Relaxed structures: SnSi4C5

In SnSi4C5, one C atom in 15 (site 3 of 5) was replaced by B, N or P. All runs used one cell of 30 atoms, in which the atoms and the lattice relaxed.

B substituting for C (site 3 of 5) in SnSi4C5 (P3m1), 1 in 15, relaxed in PBE (VASP):
{"group": "P31m", "cell": {"a": 5.552, "c": 13.225}, "sites": [["B", "1a", 0, 0, 0.1504], ["C", "1a", 0, 0, 0.7685], ["C", "2b", "1/3", "2/3", 0.1499], ["C", "2b", "1/3", "2/3", 0.7669], ["C", "3c", 0, 0.3366, 0.3432], ["C", "3c", 0, 0.6636, 0.9566], ["C", "3c", 0, 0.6681, 0.5292], ["Si", "1a", 0, 0, 0.0027], ["Si", "2b", "1/3", "2/3", 0.0054], ["Si", "3c", 0, 0.3398, 0.1972], ["Si", "3c", 0, 0.6652, 0.8134], ["Si", "3c", 0, 0.6679, 0.3876], ["Sn", "1a", 0, 0, 0.602], ["Sn", "2b", "1/3", "2/3", 0.6002]]}

N substituting for C (site 3 of 5) in SnSi4C5 (P3m1), 1 in 15, spin-polarized, relaxed in PBE (VASP):
{"group": "P31m", "cell": {"a": 5.527, "c": 13.086}, "sites": [["C", "1a", 0, 0, 0.7685], ["C", "2b", "1/3", "2/3", 0.1497], ["C", "2b", "1/3", "2/3", 0.7693], ["C", "3c", 0, 0.3317, 0.3401], ["C", "3c", 0, 0.6657, 0.5279], ["C", "3c", 0, 0.6683, 0.9605], ["N", "1a", 0, 0, 0.1489], ["Si", "1a", 0, 0, 0.0052], ["Si", "2b", "1/3", "2/3", 0.0059], ["Si", "3c", 0, 0.3403, 0.1973], ["Si", "3c", 0, 0.6671, 0.3866], ["Si", "3c", 0, 0.6678, 0.8142], ["Sn", "1a", 0, 0, 0.5984], ["Sn", "2b", "1/3", "2/3", 0.5996]]}

P substituting for C (site 3 of 5) in SnSi4C5 (P3m1), 1 in 15, spin-polarized, relaxed in PBE (VASP):
{"group": "P31m", "cell": {"a": 5.608, "c": 13.258}, "sites": [["C", "1a", 0, 0, 0.7695], ["C", "2b", "1/3", "2/3", 0.1497], ["C", "2b", "1/3", "2/3", 0.7656], ["C", "3c", 0, 0.339, 0.3454], ["C", "3c", 0, 0.6613, 0.9551], ["C", "3c", 0, 0.6688, 0.5304], ["P", "1a", 0, 0, 0.1513], ["Si", "1a", 0, 0, 0.9858], ["Si", "2b", "1/3", "2/3", 0.0042], ["Si", "3c", 0, 0.3769, 0.2041], ["Si", "3c", 0, 0.6627, 0.8105], ["Si", "3c", 0, 0.6702, 0.3906], ["Sn", "1a", 0, 0, 0.6005], ["Sn", "2b", "1/3", "2/3", 0.5978]]}
